Crystal record: Mo4S6TeSe (P1)

This crystal was modelled from Mo2S3Te (Cm; itself made from MoS2 by substitution) by replacing 50% of the Te by Se in an ordered pattern.

Method
Structure relaxed by HSE06+D3 in the program VASP. Relaxed separately: r2SCAN+D3(BJ) (VASP) and the machine-learned potential PET-OMat-S+D3(BJ).

Computing times, on virtual CPUs of a shared Intel Xeon server
Method | k-points | One run
HSE06+D3 (VASP) | 3×3×3 | 18 min on 16 CPUs
r2SCAN+D3(BJ) (VASP) | 5×5×4 | 3.9 min on 4 CPUs
r2SCAN0 (VASP) | 3×3×2 | 5.7 min on 16 CPUs
PET-OMat-S+D3(BJ) | n/a | under 1 s on 1 CPU
One run is the wall time to compute the 12-atom cell from scratch, at fixed geometry with those k-points, plus any analysis of its bands, orbitals and charges, which differs between methods. Semilocal runs correct the energies, forces and stresses of HSE06+D3 (VASP) for a coarse k-mesh, and a single run's time leaves them out.

Spin-orbit coupling is left out of the properties listed below, though the crystal holds Te. The formation energy's elemental references include the S8 molecule. HSE06+D3 (VASP): In tests on layered crystals, this functional mostly had a layer's own lattice within 1%, but put the layers 2 to 3% too far apart. The HSE06+D3 k-mesh is coarse, which can put its gap about 0.05 eV off.

Structure
The crystal is triclinic (P1). Its primitive cell in extended XYZ format, in Å:
12
Lattice="-0.7523 -3.1922 5.4649 0.759 -3.1919 -5.4637 6.5111 1.5895 0.0172" pbc="T T T"
S 5.559 -1.604 -3.826
S 4.8 -1.604 1.641
S 2.095 -3.196 -3.421
S 1.332 -3.185 2.035
S 1.648 -1.601 -0.694
S 1.678 -4.78 -0.696
Mo 0.811 -3.179 -5.434
Mo 0.046 -3.205 0.029
Mo 0.444 -1.596 -2.753
Mo -0.319 -1.596 2.725
Se 5.013 -3.202 -1.123
Te 4.789 -0.007 -1.153

Stability
At 0 K, PET-OMat-S+D3(BJ) finds no imaginary vibration at the zone centre.

Properties
Property | Method and value
Band gap (eV) | HSE06+D3 gives 1.44, r2SCAN+D3(BJ) gives 0.90
Formation energy (eV/atom) | r2SCAN+D3(BJ) gives −0.911, PET-OMat-S+D3(BJ) gives −0.876
Volume per atom (Å³) | HSE06+D3 gives 18.94, r2SCAN+D3(BJ) gives 19.15, PET-OMat-S+D3(BJ) gives 18.59
Bulk modulus (GPa) | PET-OMat-S+D3(BJ) gives 55

In HSE06+D3 the gap is indirect. r2SCAN0 typically makes a semiconductor's gap 0.7 eV too wide. The hybrid r2SCAN0 in the program VASP disagrees on the band gap, giving 2.17 eV.